Relaxed structures: Mg6AuGa

The outermost plane of Mg on both faces of a (100) film of Mg6AuGa was replaced by Li, Al or Cd. The film has 24 atoms in its cell. They relaxed, at the in-plane lattice that an earlier step gave it.

A (100) film of Mg6AuGa, about 7 Å thick ({110} on the underlying tetragonal axes), relaxed in PBEsol:
24
Lattice="13.2244 0 0 0 4.9052 0 0 0 17.9052" pbc="T T F"
Ga 0 2.453 6.237
Mg 5.156 0 6.424
Mg 8.069 0 6.424
Mg 1.479 0 6.522
Mg 11.746 0 6.522
Mg 3.377 2.453 6.458
Mg 9.847 2.453 6.458
Au 6.612 2.453 6.64
Au 0 0 8.953
Mg 3.27 0 8.953
Ga 6.612 0 8.953
Mg 9.955 0 8.953
Mg 1.455 2.453 8.953
Mg 5.1 2.453 8.953
Mg 8.124 2.453 8.953
Mg 11.769 2.453 8.953
Au 6.612 2.453 11.265
Mg 1.479 0 11.383
Mg 11.746 0 11.383
Mg 3.377 2.453 11.448
Mg 9.847 2.453 11.448
Mg 5.156 0 11.481
Mg 8.069 0 11.481
Ga 0 2.453 11.668

A (100) film of Mg6AuGa, about 7 Å thick ({110} on the underlying tetragonal axes), relaxed in r2SCAN:
24
Lattice="13.2244 0 0 0 4.9052 0 0 0 17.9052" pbc="T T F"
Ga 0 2.453 6.2
Mg 5.152 0 6.438
Mg 8.073 0 6.438
Mg 1.474 0 6.525
Mg 11.75 0 6.525
Mg 3.37 2.453 6.461
Mg 9.854 2.453 6.461
Au 6.612 2.453 6.621
Au 0 0 8.953
Mg 3.266 0 8.953
Ga 6.612 0 8.953
Mg 9.958 0 8.953
Mg 1.454 2.453 8.953
Mg 5.105 2.453 8.953
Mg 8.119 2.453 8.953
Mg 11.77 2.453 8.953
Au 6.612 2.453 11.285
Mg 1.474 0 11.38
Mg 11.75 0 11.38
Mg 3.37 2.453 11.444
Mg 9.854 2.453 11.444
Mg 5.152 0 11.468
Mg 8.073 0 11.468
Ga 0 2.453 11.705

A (100) film of Mg6AuGa, about 7 Å thick ({110} on the underlying tetragonal axes), with Li for the outermost Mg, relaxed in PBEsol:
24
Lattice="13.2244 0 0 0 4.9052 0 0 0 18.4265" pbc="T T F"
Li 3.3 2.453 6.806
Li 9.924 2.453 6.806
Li 5.22 0 6.881
Li 8.005 0 6.881
Ga 0 2.453 6.934
Li 1.433 0 6.967
Li 11.792 0 6.967
Au 6.612 2.453 7.129
Au 0 0 9.213
Mg 3.319 0 9.213
Ga 6.612 0 9.213
Mg 9.905 0 9.213
Mg 1.578 2.453 9.213
Mg 4.989 2.453 9.213
Mg 8.236 2.453 9.213
Mg 11.646 2.453 9.213
Au 6.612 2.453 11.297
Li 1.433 0 11.459
Li 5.22 0 11.545
Li 8.005 0 11.545
Li 11.792 0 11.459
Ga 0 2.453 11.493
Li 3.3 2.453 11.621
Li 9.924 2.453 11.621

A (100) film of Mg6AuGa, about 7 Å thick ({110} on the underlying tetragonal axes), with Li for the outermost Mg, relaxed in r2SCAN:
24
Lattice="13.2244 0 0 0 4.9052 0 0 0 18.4265" pbc="T T F"
Li 3.282 2.453 6.8
Li 9.942 2.453 6.8
Li 5.221 0 6.871
Li 8.003 0 6.871
Ga 0 2.453 6.924
Li 1.434 0 6.972
Li 11.791 0 6.972
Au 6.612 2.453 7.102
Au 0 0 9.213
Mg 3.341 0 9.213
Ga 6.612 0 9.213
Mg 9.883 0 9.213
Mg 1.577 2.453 9.213
Mg 5.014 2.453 9.213
Mg 8.21 2.453 9.213
Mg 11.647 2.453 9.213
Au 6.612 2.453 11.325
Li 1.434 0 11.454
Li 11.791 0 11.454
Ga 0 2.453 11.503
Li 5.221 0 11.556
Li 8.003 0 11.556
Li 3.282 2.453 11.627
Li 9.942 2.453 11.627

A (100) film of Mg6AuGa, about 7 Å thick ({110} on the underlying tetragonal axes), with Al for the outermost Mg, relaxed in PBEsol:
24
Lattice="13.2244 0 0 0 4.9052 0 0 0 18.4265" pbc="T T F"
Ga 0 2.453 6.546
Al 1.523 0 6.933
Al 5.191 0 6.885
Al 8.033 0 6.885
Al 11.701 0 6.933
Al 3.376 2.453 6.894
Au 6.612 2.453 6.879
Al 9.849 2.453 6.894
Au 0 0 9.213
Mg 3.362 0 9.213
Ga 6.612 0 9.213
Mg 9.862 0 9.213
Mg 1.515 2.453 9.213
Mg 5.112 2.453 9.213
Mg 8.113 2.453 9.213
Mg 11.709 2.453 9.213
Al 1.523 0 11.494
Al 5.191 0 11.541
Al 8.033 0 11.541
Al 11.701 0 11.494
Al 3.376 2.453 11.533
Au 6.612 2.453 11.548
Al 9.849 2.453 11.533
Ga 0 2.453 11.881

A (100) film of Mg6AuGa, about 7 Å thick ({110} on the underlying tetragonal axes), with Al for the outermost Mg, relaxed in r2SCAN:
24
Lattice="13.2244 0 0 0 4.9052 0 0 0 18.4265" pbc="T T F"
Ga 0 2.453 6.531
Al 1.508 0 6.926
Al 5.203 0 6.898
Al 8.022 0 6.898
Al 11.717 0 6.926
Al 3.374 2.453 6.91
Au 6.612 2.453 6.859
Al 9.85 2.453 6.91
Au 0 0 9.213
Mg 3.358 0 9.213
Ga 6.612 0 9.213
Mg 9.866 0 9.213
Mg 1.519 2.453 9.213
Mg 5.115 2.453 9.213
Mg 8.11 2.453 9.213
Mg 11.706 2.453 9.213
Al 1.508 0 11.501
Al 5.203 0 11.528
Al 8.022 0 11.528
Al 11.717 0 11.501
Al 3.374 2.453 11.516
Al 9.85 2.453 11.516
Au 6.612 2.453 11.567
Ga 0 2.453 11.895

A (100) film of Mg6AuGa, about 7 Å thick ({110} on the underlying tetragonal axes), with Cd for the outermost Mg, relaxed in PBEsol:
24
Lattice="13.2244 0 0 0 4.9052 0 0 0 18.4265" pbc="T T F"
Ga 0 2.453 6.524
Cd 1.553 0 6.719
Cd 5.071 0 6.697
Cd 8.153 0 6.697
Cd 11.671 0 6.719
Cd 3.347 2.453 6.833
Cd 9.877 2.453 6.833
Au 6.612 2.453 6.947
Au 0 0 9.213
Mg 3.208 0 9.213
Ga 6.612 0 9.213
Mg 10.016 0 9.213
Mg 1.44 2.453 9.213
Mg 5.084 2.453 9.213
Mg 8.141 2.453 9.213
Mg 11.785 2.453 9.213
Au 6.612 2.453 11.479
Cd 3.347 2.453 11.593
Cd 9.877 2.453 11.593
Cd 1.553 0 11.707
Cd 5.071 0 11.729
Cd 8.153 0 11.729
Cd 11.671 0 11.707
Ga 0 2.453 11.902

A (100) film of Mg6AuGa, about 7 Å thick ({110} on the underlying tetragonal axes), with Cd for the outermost Mg, relaxed in r2SCAN:
24
Lattice="13.2244 0 0 0 4.9052 0 0 0 18.4265" pbc="T T F"
Ga 0 2.453 6.484
Cd 5.075 0 6.618
Cd 8.149 0 6.618
Cd 1.563 0 6.702
Cd 11.661 0 6.702
Cd 3.362 2.453 6.82
Cd 9.862 2.453 6.82
Au 6.612 2.453 6.907
Au 0 0 9.213
Mg 3.238 0 9.213
Ga 6.612 0 9.213
Mg 9.987 0 9.213
Mg 1.446 2.453 9.213
Mg 5.112 2.453 9.213
Mg 8.112 2.453 9.213
Mg 11.778 2.453 9.213
Au 6.612 2.453 11.52
Cd 3.362 2.453 11.606
Cd 9.862 2.453 11.606
Cd 1.563 0 11.725
Cd 11.661 0 11.725
Cd 5.075 0 11.808
Cd 8.149 0 11.808
Ga 0 2.453 11.943
